Crystal record: IrCu3N (Pm-3m)

The starting structure is that of Mn3IrN (Pm-3m), with Mn replaced by Cu.

How was it computed?
Structure relaxed by PBEsol in the program VASP. Relaxed separately: the machine-learned potential SevenNet-0 and revPBE (GPAW).

Computing times, on virtual CPUs of a shared server
Method | k-points | One run
PBEsol (VASP) | 10×10×10 | not given
revPBE (GPAW) | 10×10×10 | 1.8 min on 2 CPUs
r2SCAN (VASP) | 10×10×10 | not given
SevenNet-0 | n/a | under 1 s on 1 CPU
One run is the wall time to compute the 5-atom cell from scratch, at fixed geometry with those k-points, plus any analysis of its bands, orbitals and charges, which differs between methods.

The density of states is a broadened average over interpolated bands, and can be 20% or more from the value at the Fermi level itself.

Where are the atoms?
The crystal is cubic, Pm-3m (No. 221), with a = 3.813 Å. Its sites are N 1b (1/2, 1/2, 1/2); Cu 3c (0, 1/2, 1/2); Ir 1a (0, 0, 0).

What is known of its stability?
At 0 K, SevenNet-0 finds no imaginary vibration in a supercell of 40 atoms. In PBEsol it is unstable against its elements.

What does the calculation predict?
Property | Method and value
Formation energy (eV/atom) | PBEsol gives 0.461, SevenNet-0 gives 0.508, revPBE gives 0.611
Volume per atom (Å³) | PBEsol gives 11.09, SevenNet-0 gives 11.83, revPBE gives 11.92
Bulk modulus (GPa) | SevenNet-0 gives 193
Density of states at E_F (states/eV per atom) | PBEsol gives 0.73, revPBE gives 0.81

It has no band gap in PBEsol, and the states at the Fermi level are mainly Ir d and Cu d.